Relaxed structures: Zr2RuNiBi2

In Zr2RuNiBi2, every Zr atom was replaced by Ti or Hf. Each began in the structure of Zr2RuNiBi2, and the atoms and the lattice relaxed within its symmetry.

Zr2RuNiBi2 (I-42d), relaxed in HSE06 (our DFT code):
{"group": "I-42d", "cell": {"a": 6.301, "c": 12.577}, "sites": [["Bi", "8d", 0.2404, 0.25, 0.625], ["Ni", "4b", 0, 0, 0.5], ["Ru", "4a", 0, 0, 0], ["Zr", "8d", 0.2449, 0.75, 0.125]]}

Zr2RuNiBi2 (I-42d), relaxed in PBEsol (our DFT code):
{"group": "I-42d", "cell": {"a": 6.288, "c": 12.545}, "sites": [["Bi", "8d", 0.2413, 0.25, 0.625], ["Ni", "4b", 0, 0, 0.5], ["Ru", "4a", 0, 0, 0], ["Zr", "8d", 0.2473, 0.75, 0.125]]}

Zr2RuNiBi2 (I-42d), relaxed in r2SCAN (our DFT code):
{"group": "I-42d", "cell": {"a": 6.334, "c": 12.638}, "sites": [["Bi", "8d", 0.2408, 0.25, 0.625], ["Ni", "4b", 0, 0, 0.5], ["Ru", "4a", 0, 0, 0], ["Zr", "8d", 0.2462, 0.75, 0.125]]}

Zr2RuNiBi2 (I-42d), relaxed in LC-ωPBE (our DFT code):
{"group": "I-42d", "cell": {"a": 6.232, "c": 12.445}, "sites": [["Bi", "8d", 0.2415, 0.25, 0.625], ["Ni", "4b", 0, 0, 0.5], ["Ru", "4a", 0, 0, 0], ["Zr", "8d", 0.2462, 0.75, 0.125]]}

Zr2RuNiBi2 (I-42d), relaxed in optB88-vdW (SIESTA):
{"group": "I-42d", "cell": {"a": 6.39, "c": 12.745}, "sites": [["Bi", "8d", 0.239, 0.25, 0.625], ["Ni", "4b", 0, 0, 0.5], ["Ru", "4a", 0, 0, 0], ["Zr", "8d", 0.245, 0.75, 0.125]]}

Ti2RuNiBi2 (I-42d), relaxed in PBEsol (our DFT code):
{"group": "I-42d", "cell": {"a": 6.114, "c": 12.178}, "sites": [["Bi", "8d", 0.2335, 0.25, 0.625], ["Ni", "4b", 0, 0, 0.5], ["Ru", "4a", 0, 0, 0], ["Ti", "8d", 0.2394, 0.75, 0.125]]}

Ti2RuNiBi2 (I-42d), relaxed in r2SCAN (our DFT code):
{"group": "I-42d", "cell": {"a": 6.152, "c": 12.253}, "sites": [["Bi", "8d", 0.2331, 0.25, 0.625], ["Ni", "4b", 0, 0, 0.5], ["Ru", "4a", 0, 0, 0], ["Ti", "8d", 0.2384, 0.75, 0.125]]}

Ti2RuNiBi2 (I-42d), relaxed in LC-ωPBE (our DFT code):
{"group": "I-42d", "cell": {"a": 6.038, "c": 12.036}, "sites": [["Bi", "8d", 0.2339, 0.25, 0.625], ["Ni", "4b", 0, 0, 0.5], ["Ru", "4a", 0, 0, 0], ["Ti", "8d", 0.2395, 0.75, 0.125]]}

Ti2RuNiBi2 (I-42d), relaxed in optB88-vdW (SIESTA):
{"group": "I-42d", "cell": {"a": 6.222, "c": 12.382}, "sites": [["Bi", "8d", 0.2312, 0.25, 0.625], ["Ni", "4b", 0, 0, 0.5], ["Ru", "4a", 0, 0, 0], ["Ti", "8d", 0.2363, 0.75, 0.125]]}

Hf2RuNiBi2 (I-42d), relaxed in PBEsol (our DFT code):
{"group": "I-42d", "cell": {"a": 6.269, "c": 12.498}, "sites": [["Bi", "8d", 0.2399, 0.25, 0.625], ["Hf", "8d", 0.2466, 0.75, 0.125], ["Ni", "4b", 0, 0, 0.5], ["Ru", "4a", 0, 0, 0]]}

Hf2RuNiBi2 (I-42d), relaxed in r2SCAN (our DFT code):
{"group": "I-42d", "cell": {"a": 6.306, "c": 12.573}, "sites": [["Bi", "8d", 0.2394, 0.25, 0.625], ["Hf", "8d", 0.2455, 0.75, 0.125], ["Ni", "4b", 0, 0, 0.5], ["Ru", "4a", 0, 0, 0]]}

Hf2RuNiBi2 (I-42d), relaxed in LC-ωPBE (our DFT code):
{"group": "I-42d", "cell": {"a": 6.218, "c": 12.409}, "sites": [["Bi", "8d", 0.2403, 0.25, 0.625], ["Hf", "8d", 0.246, 0.75, 0.125], ["Ni", "4b", 0, 0, 0.5], ["Ru", "4a", 0, 0, 0]]}

Hf2RuNiBi2 (I-42d), relaxed in optB88-vdW (SIESTA):
{"group": "I-42d", "cell": {"a": 6.362, "c": 12.682}, "sites": [["Bi", "8d", 0.2375, 0.25, 0.625], ["Hf", "8d", 0.2442, 0.75, 0.125], ["Ni", "4b", 0, 0, 0.5], ["Ru", "4a", 0, 0, 0]]}

Ti2RuNiBi2 (I-42d), held on the lattice of Zr2RuNiBi2, relaxed in HSE06 (our DFT code):
{"group": "I-42d", "cell": {"a": 6.301, "c": 12.577}, "sites": [["Bi", "8d", 0.2331, 0.25, 0.625], ["Ni", "4b", 0, 0, 0.5], ["Ru", "4a", 0, 0, 0], ["Ti", "8d", 0.2319, 0.75, 0.125]]}

Ti2RuNiBi2 (I-42d), held on the lattice of Zr2RuNiBi2, relaxed in PBEsol (our DFT code):
{"group": "I-42d", "cell": {"a": 6.288, "c": 12.545}, "sites": [["Bi", "8d", 0.234, 0.25, 0.625], ["Ni", "4b", 0, 0, 0.5], ["Ru", "4a", 0, 0, 0], ["Ti", "8d", 0.2351, 0.75, 0.125]]}

Ti2RuNiBi2 (I-42d), held on the lattice of Zr2RuNiBi2, relaxed in r2SCAN (our DFT code):
{"group": "I-42d", "cell": {"a": 6.334, "c": 12.638}, "sites": [["Bi", "8d", 0.2335, 0.25, 0.625], ["Ni", "4b", 0, 0, 0.5], ["Ru", "4a", 0, 0, 0], ["Ti", "8d", 0.2336, 0.75, 0.125]]}

Ti2RuNiBi2 (I-42d), held on the lattice of Zr2RuNiBi2, relaxed in LC-ωPBE (our DFT code):
{"group": "I-42d", "cell": {"a": 6.232, "c": 12.445}, "sites": [["Bi", "8d", 0.2351, 0.25, 0.625], ["Ni", "4b", 0, 0, 0.5], ["Ru", "4a", 0, 0, 0], ["Ti", "8d", 0.2354, 0.75, 0.125]]}

Ti2RuNiBi2 (I-42d), held on the lattice of Zr2RuNiBi2, relaxed in optB88-vdW (SIESTA):
{"group": "I-42d", "cell": {"a": 6.39, "c": 12.746}, "sites": [["Bi", "8d", 0.2312, 0.25, 0.625], ["Ni", "4b", 0, 0, 0.5], ["Ru", "4a", 0, 0, 0], ["Ti", "8d", 0.2314, 0.75, 0.125]]}
